Relaxed structures: Nb4Sn3

Films of Nb4Sn3 with (101) faces were cut to different thicknesses. Each has the bulk's composition, and bare surfaces. Indices refer to the conventional cell of the ordered crystal (I4/mmm). On the tetragonal axes of the simpler crystal in which Nb and Sn aren't told apart, (101) is of the type {701}. The in-plane lattice was held at the bulk's, and all atoms relaxed.

The (101) surface of Nb4Sn3 (I4/mmm), 3.5 Å film, relaxed in r2SCAN:
7
Lattice="10.8718 -0.0123 0 -0.5935 3.5552 0 0 0 16.0174" pbc="T T F"
Sn 6.374 1.064 6.879
Nb 9.124 1.523 6.927
Nb 3.487 0.582 7.425
Sn 0.589 0.098 8.009
Nb 7.97 3.158 8.592
Nb 2.333 2.217 9.09
Sn 5.083 2.676 9.139

The (101) surface of Nb4Sn3 (I4/mmm), 3.5 Å film, relaxed in PBEsol:
7
Lattice="10.835 -0.0001 0 -0.5875 3.5195 0 0 0 16.0174" pbc="T T F"
Sn 6.359 1.062 6.879
Nb 9.094 1.518 6.938
Nb 3.483 0.581 7.419
Sn 0.587 0.098 8.009
Nb 7.94 3.134 8.598
Nb 2.329 2.198 9.08
Sn 5.063 2.654 9.138

The (101) surface of Nb4Sn3 (I4/mmm), 7.0 Å film, relaxed in r2SCAN:
14
Lattice="10.8718 -0.0123 0 -0.5935 3.5552 0 0 0 19.5355" pbc="T T F"
Sn 6.361 1.062 6.64
Nb 9.097 1.519 6.888
Nb 3.371 0.563 7.629
Sn 0.548 0.091 7.926
Nb 7.828 3.134 8.586
Sn 4.933 2.651 8.808
Nb 2.129 2.183 9.432
Nb 9.917 1.655 10.103
Sn 7.114 1.187 10.727
Nb 4.218 0.704 10.949
Sn 1.22 0.204 11.61
Nb 8.676 3.275 11.907
Nb 2.949 2.319 12.648
Sn 5.686 2.776 12.895

The (101) surface of Nb4Sn3 (I4/mmm), 7.0 Å film, relaxed in PBEsol:
14
Lattice="10.835 -0.0001 0 -0.5875 3.5195 0 0 0 19.5355" pbc="T T F"
Sn 6.34 1.058 6.667
Nb 9.074 1.515 6.923
Nb 3.365 0.562 7.644
Sn 0.552 0.092 7.941
Nb 7.807 3.112 8.605
Sn 4.924 2.631 8.825
Nb 2.121 2.163 9.435
Nb 9.889 1.651 10.101
Sn 7.086 1.183 10.711
Nb 4.203 0.702 10.931
Sn 1.211 0.202 11.595
Nb 8.645 3.252 11.891
Nb 2.936 2.299 12.612
Sn 5.67 2.755 12.868

The (101) surface of Nb4Sn3 (I4/mmm), 10.6 Å film, relaxed in r2SCAN:
21
Lattice="10.8718 -0.0123 0 -0.5935 3.5552 0 0 0 23.0535" pbc="T T F"
Sn 6.348 1.06 6.672
Nb 9.099 1.519 6.766
Nb 3.396 0.567 7.658
Sn 0.553 0.092 7.894
Nb 7.901 3.146 8.503
Sn 4.922 2.649 8.937
Nb 2.095 2.177 9.448
Nb 9.948 1.661 10.058
Sn 7.117 1.188 10.54
Nb 4.09 0.683 11.028
Sn 1.179 0.197 11.527
Nb 8.546 3.254 12.026
Sn 5.519 2.748 12.514
Nb 2.688 2.276 12.995
Nb 10.541 1.76 13.606
Sn 7.713 1.288 14.117
Nb 4.735 0.79 14.55
Sn 1.805 0.301 15.16
Nb 9.239 3.369 15.395
Nb 3.537 2.418 16.288
Sn 6.288 2.877 16.382

The (101) surface of Nb4Sn3 (I4/mmm), 10.6 Å film, relaxed in PBEsol:
21
Lattice="10.835 -0.0001 0 -0.5875 3.5195 0 0 0 23.0535" pbc="T T F"
Sn 6.333 1.057 6.72
Nb 9.085 1.517 6.82
Nb 3.4 0.568 7.69
Sn 0.568 0.095 7.914
Nb 7.892 3.126 8.539
Sn 4.921 2.63 8.962
Nb 2.093 2.158 9.465
Nb 9.926 1.657 10.062
Sn 7.106 1.186 10.55
Nb 4.068 0.679 11.022
Sn 1.175 0.196 11.527
Nb 8.53 3.233 12.032
Sn 5.492 2.726 12.504
Nb 2.671 2.255 12.992
Nb 10.504 1.753 13.589
Sn 7.676 1.281 14.092
Nb 4.705 0.785 14.514
Sn 1.782 0.297 15.139
Nb 9.197 3.344 15.364
Nb 3.512 2.395 16.234
Sn 6.264 2.854 16.334
